Orthorhombic Cu3TaS2Te2 from first principles

The starting structure is that of Cu3TaTe4 (P-43m), with half of the Te replaced by S in one ordered arrangement.

How was it computed?
The geometry is from PBE (GPAW, 550 eV cutoff) under symmetry constraints. Single-point runs followed with the hybrid PBE0 (VASP) and r2SCAN (VASP). Values from the machine-learned potential PET-OMat-S follow a separate relaxation.

Computing times, on virtual CPUs of a shared server
Method | k-points | One run
PBE (GPAW) | 4×4×4 | 97 s on 2 CPUs
r2SCAN (VASP) | 4×4×4 | not given
PBE0 (VASP) | 2×2×2 | not given
PET-OMat-S | n/a | under 1 s on 1 CPU
One run is the wall time to compute the 8-atom cell from scratch, at fixed geometry with those k-points, plus any analysis of its bands, orbitals and charges, which differs between methods.

Spin-orbit coupling is left out of the properties listed below, though the crystal holds Te. The formation energy's elemental references include the S8 molecule.

Where are the atoms?
The crystal is orthorhombic (Cmm2). Its primitive cell in POSCAR format:
Cu3TaS2Te2
1.0
4.2012 -4.0108 0
4.2012 4.0108 0
0 0 5.7599
S Cu Te Ta
2 3 2 1
Direct
0.2244 0.2244 0.7611
0.7756 0.7756 0.7611
0 0.5 0.9801
0 0 0.5061
0.5 0 0.9801
0.2725 0.7275 0.2578
0.7275 0.2725 0.2578
0 0 0.9959

What is known of its stability?
At 0 K, PET-OMat-S finds no imaginary vibration in a supercell of 64 atoms.

What does the calculation predict?
Property | Method and value
Band gap (eV) | PBE gives 1.25, PBE0 gives 2.72, r2SCAN gives 1.40
Formation energy (eV/atom) | PBE gives −0.453, PET-OMat-S gives −0.453
Volume per atom (Å³) | PBE gives 24.26, PET-OMat-S gives 23.90
Bulk modulus (GPa) | PET-OMat-S gives 34
Harmonic-mean electron mass (m_e) | PBE gives 0.996
Harmonic-mean hole mass (m_e) | PBE gives 0.47

In PBE the gap is indirect; the valence edge is mainly Cu d and Te p. LDA in the program VASP disagrees on the volume per atom, giving 21.81 Å³.